Relaxed structures: BaAg2Ge2

The amount of Ga in BaAg2Ge2 was varied, by putting it in place of one Ge atom in cells of 25 and 10 atoms. In each cell the atoms and the lattice relaxed.

BaAg2Ge2 (I4/mmm), relaxed in vdW-DF3-opt2 (Quantum ESPRESSO):
{"group": "I4/mmm", "cell": {"a": 4.612, "c": 10.711}, "sites": [["Ag", "4d", 0, 0.5, 0.25], ["Ba", "2a", 0, 0, 0], ["Ge", "4e", 0, 0, 0.3817]]}

BaAg2Ge2 (I4/mmm), relaxed in HSE06 (our DFT code):
{"group": "I4/mmm", "cell": {"a": 4.639, "c": 10.76}, "sites": [["Ag", "4d", 0, 0.5, 0.25], ["Ba", "2a", 0, 0, 0], ["Ge", "4e", 0, 0, 0.3842]]}

BaAg2Ge2 (I4/mmm), relaxed in HSEsol (our DFT code):
{"group": "I4/mmm", "cell": {"a": 4.575, "c": 10.609}, "sites": [["Ag", "4d", 0, 0.5, 0.25], ["Ba", "2a", 0, 0, 0], ["Ge", "4e", 0, 0, 0.3831]]}

BaAg2Ge2 (I4/mmm), relaxed in optB88-vdW (CP2K):
{"group": "I4/mmm", "cell": {"a": 4.722, "c": 10.874}, "sites": [["Ag", "4d", 0, 0.5, 0.25], ["Ba", "2a", 0, 0, 0], ["Ge", "4e", 0, 0, 0.382]]}

Ga substituting for Ge in BaAg2Ge2 (I4/mmm), 10% Ga, relaxed in r2SCAN (our DFT code):
{"group": "I4", "cell": {"a": 10.373, "c": 10.692}, "sites": [["Ag", "4b", 0, 0.5, 0.051], ["Ag", "8c", 0.0979, 0.8029, 0.5493], ["Ag", "8c", 0.1, 0.7996, 0.0496], ["Ba", "2a", 0, 0, 0.8015], ["Ba", "8c", 0.1003, 0.302, 0.3003], ["Ga", "2a", 0, 0, 0.1769], ["Ge", "2a", 0, 0, 0.4125], ["Ge", "8c", 0.1009, 0.2997, 0.6837], ["Ge", "8c", 0.1009, 0.3003, 0.9188]]}

Ga substituting for Ge in BaAg2Ge2 (I4/mmm), 10% Ga, relaxed in PBEsol (our DFT code):
{"group": "I4", "cell": {"a": 10.216, "c": 10.608}, "sites": [["Ag", "4b", 0, 0.5, 0.051], ["Ag", "8c", 0.0983, 0.8026, 0.5495], ["Ag", "8c", 0.1002, 0.799, 0.0494], ["Ba", "2a", 0, 0, 0.8016], ["Ba", "8c", 0.1001, 0.3017, 0.3002], ["Ga", "2a", 0, 0, 0.1757], ["Ge", "2a", 0, 0, 0.4144], ["Ge", "8c", 0.1006, 0.2996, 0.682], ["Ge", "8c", 0.101, 0.3003, 0.9205]]}

Ga substituting for Ge in BaAg2Ge2 (I4/mmm), 10% Ga, relaxed in vdW-DF3-opt2 (Quantum ESPRESSO):
{"group": "I4", "cell": {"a": 10.333, "c": 10.68}, "sites": [["Ag", "4b", 0, 0.5, 0.0512], ["Ag", "8c", 0.0981, 0.8028, 0.5493], ["Ag", "8c", 0.1002, 0.7989, 0.0496], ["Ba", "2a", 0, 0, 0.8016], ["Ba", "8c", 0.1003, 0.3018, 0.3002], ["Ga", "2a", 0, 0, 0.1756], ["Ge", "2a", 0, 0, 0.4135], ["Ge", "8c", 0.1006, 0.2995, 0.6826], ["Ge", "8c", 0.101, 0.3004, 0.92]]}

Ga substituting for Ge in BaAg2Ge2 (I4/mmm), 10% Ga, relaxed in HSE06 (our DFT code):
{"group": "I4", "cell": {"a": 10.404, "c": 10.721}, "sites": [["Ag", "4b", 0, 0.5, 0.0511], ["Ag", "8c", 0.098, 0.8029, 0.5494], ["Ag", "8c", 0.1009, 0.7982, 0.0489], ["Ba", "2a", 0, 0, 0.802], ["Ba", "8c", 0.1003, 0.3022, 0.3003], ["Ga", "2a", 0, 0, 0.1774], ["Ge", "2a", 0, 0, 0.4118], ["Ge", "8c", 0.1006, 0.2996, 0.6849], ["Ge", "8c", 0.1008, 0.3003, 0.9182]]}

Ga substituting for Ge in BaAg2Ge2 (I4/mmm), 10% Ga, relaxed in HSEsol (our DFT code):
{"group": "I4", "cell": {"a": 10.25, "c": 10.588}, "sites": [["Ag", "4b", 0, 0.5, 0.0514], ["Ag", "8c", 0.0982, 0.8025, 0.5494], ["Ag", "8c", 0.1006, 0.799, 0.0489], ["Ba", "2a", 0, 0, 0.8011], ["Ba", "8c", 0.1003, 0.302, 0.3004], ["Ga", "2a", 0, 0, 0.1777], ["Ge", "2a", 0, 0, 0.4131], ["Ge", "8c", 0.1006, 0.3004, 0.9188], ["Ge", "8c", 0.1008, 0.2999, 0.6838]]}

Ga substituting for Ge in BaAg2Ge2 (I4/mmm), 10% Ga, relaxed in optB88-vdW (CP2K):
{"group": "I4", "cell": {"a": 10.574, "c": 10.843}, "sites": [["Ag", "4b", 0, 0.5, 0.0506], ["Ag", "8c", 0.0985, 0.8015, 0.549], ["Ag", "8c", 0.099, 0.8019, 0.0504], ["Ba", "2a", 0, 0, 0.7999], ["Ba", "8c", 0.1005, 0.3016, 0.3004], ["Ga", "2a", 0, 0, 0.1796], ["Ge", "2a", 0, 0, 0.4154], ["Ge", "8c", 0.1004, 0.3001, 0.9191], ["Ge", "8c", 0.1013, 0.3, 0.682]]}

Ga substituting for Ge in BaAg2Ge2 (I4/mmm), 25% Ga, relaxed in r2SCAN (our DFT code):
10
Lattice="-2.354 -2.354 -5.2839 2.354 2.354 -5.2839 4.6366 -4.6366 0" pbc="T T T"
Ge 2.318 -2.318 -9.41
Ag 2.373 -4.572 -7.932
Ag 4.572 -2.373 -7.932
Ag 0.064 -2.264 -7.932
Ag 2.264 -0.064 -7.932
Ge 0 0 -6.422
Ba 2.318 -2.318 -5.188
Ge 0 0 -3.905
Ga 2.318 -2.318 -1.396
Ba 0 0 -0.072

Ga substituting for Ge in BaAg2Ge2 (I4/mmm), 25% Ga, relaxed in PBEsol (our DFT code):
10
Lattice="-2.321 -2.321 -5.2421 2.321 2.321 -5.2421 4.5632 -4.5632 0" pbc="T T T"
Ge 2.282 -2.282 -9.32
Ag 2.338 -4.505 -7.87
Ag 4.505 -2.338 -7.87
Ag 0.058 -2.225 -7.87
Ag 2.225 -0.058 -7.87
Ge 0 0 -6.385
Ba 2.282 -2.282 -5.148
Ge 0 0 -3.858
Ga 2.282 -2.282 -1.402
Ba 0 0 -0.069

Ga substituting for Ge in BaAg2Ge2 (I4/mmm), 25% Ga, relaxed in vdW-DF3-opt2 (Quantum ESPRESSO):
10
Lattice="-2.3476 -2.3476 -5.273 2.3476 2.3476 -5.273 4.6188 -4.6188 0" pbc="T T T"
Ge 2.309 -2.309 -9.387
Ag 2.369 -4.555 -7.916
Ag 4.555 -2.369 -7.916
Ag 0.064 -2.249 -7.916
Ag 2.249 -0.064 -7.916
Ge 0 0 -6.409
Ba 2.309 -2.309 -5.178
Ge 0 0 -3.878
Ga 2.309 -2.309 -1.414
Ba 0 0 -0.072

Ga substituting for Ge in BaAg2Ge2 (I4/mmm), 25% Ga, relaxed in HSE06 (our DFT code):
10
Lattice="-2.3705 -2.3705 -5.2924 2.3705 2.3705 -5.2924 4.6474 -4.6474 0" pbc="T T T"
Ge 2.324 -2.324 -9.432
Ag 2.394 -4.586 -7.952
Ag 4.586 -2.394 -7.952
Ag 0.061 -2.254 -7.952
Ag 2.254 -0.061 -7.952
Ge 0 0 -6.407
Ba 2.324 -2.324 -5.184
Ge 0 0 -3.901
Ga 2.324 -2.324 -1.402
Ba 0 0 -0.085

Ga substituting for Ge in BaAg2Ge2 (I4/mmm), 25% Ga, relaxed in HSEsol (our DFT code):
10
Lattice="-2.3355 -2.3355 -5.2262 2.3355 2.3355 -5.2262 4.5771 -4.5771 0" pbc="T T T"
Ge 2.289 -2.289 -9.31
Ag 2.354 -4.516 -7.85
Ag 4.516 -2.354 -7.85
Ag 0.061 -2.223 -7.85
Ag 2.223 -0.061 -7.85
Ge 0 0 -6.336
Ba 2.289 -2.289 -5.122
Ge 0 0 -3.847
Ga 2.289 -2.289 -1.391
Ba 0 0 -0.082

Ga substituting for Ge in BaAg2Ge2 (I4/mmm), 25% Ga, relaxed in optB88-vdW (CP2K):
10
Lattice="-2.3978 -2.3978 -5.3508 2.3978 2.3978 -5.3508 4.7258 -4.7258 0" pbc="T T T"
Ge 2.363 -2.363 -9.545
Ag 2.414 -4.651 -8.026
Ag 4.651 -2.414 -8.026
Ag 0.075 -2.312 -8.026
Ag 2.312 -0.075 -8.026
Ge 0 0 -6.502
Ba 2.363 -2.363 -5.255
Ge 0 0 -3.934
Ga 2.363 -2.363 -1.451
Ba 0 0 -0.069
